Monoclinic Ag2ZnSiS2Se2 from first principles

Ag2ZnSiS2Se2 was derived from Cu2ZnSiS2Se2 (C2) by replacing Cu by Ag.

Method
Structure relaxed by HSE06 in our DFT code. Relaxed separately: r2SCAN (our DFT code) and r2SCAN+SOC (our DFT code).

Computing times, on virtual CPUs of a shared AMD EPYC server
Method | k-points | One run
HSE06 (our DFT code) | 4×4×4 | 85 s on 2 CPUs
r2SCAN (our DFT code) | 6×6×6 | 2 min on 1 CPU
r2SCAN+SOC (our DFT code) | 6×6×6 | 2.3 min on 2 CPUs
DD-RSH-CAM (our DFT code) | 3×3×3 | 2 min on 1 CPU
One run is the wall time to compute the 8-atom cell from scratch, at fixed geometry with those k-points, plus any analysis of its bands, orbitals and charges, which differs between methods. One run of DD-RSH-CAM (our DFT code) leaves out the run for its permittivity. Semilocal runs correct the energies, forces and stresses of HSE06 (our DFT code) for a coarse k-mesh, and a single run's time leaves them out.

The formation energy's elemental references include the S8 molecule.

Structure
The crystal is monoclinic (C2). Its primitive cell in JSON:
{"lattice_angstrom": [[6.6847, -2.7166, 0.2969], [6.6847, 2.7166, 0.2969], [-2.3981, 0.0, 4.8821]], "species": ["Si", "S", "S", "Ag", "Ag", "Zn", "Se", "Se"], "fractional": [[0.9882, 0.0118, 0.5], [0.8686, 0.3354, 0.3698], [0.6646, 0.1314, 0.6302], [0.2509, 0.249, 0.2845], [0.751, 0.7491, 0.7155], [0.5065, 0.4935, 0.0], [0.3431, 0.8817, 0.8443], [0.1183, 0.6569, 0.1557]]}

Stability
At 0 K, HSE06 finds no imaginary vibration at the zone centre.

Properties
Property | HSE06 | r2SCAN | r2SCAN+SOC
Band gap (eV) | 1.84 | 1.25 | 1.23
Formation energy (eV/atom) | −0.532 | −0.517 | −0.515
Volume per atom (Å³) | 22.65 | 22.31 | 22.30
Harmonic-mean electron mass (m_e) | n/a | 0.183 | n/a
Harmonic-mean hole mass (m_e) | n/a | 1.03 | n/a
Highest TO phonon at Γ (cm⁻¹) | 500 | 492 | n/a

In HSE06 the gap is indirect. Local-orbital PBEsol in the program CP2K disagrees on the band gap, giving 0.61 eV. PBEsol in our DFT code disagrees on the band gap, giving 0.75 eV.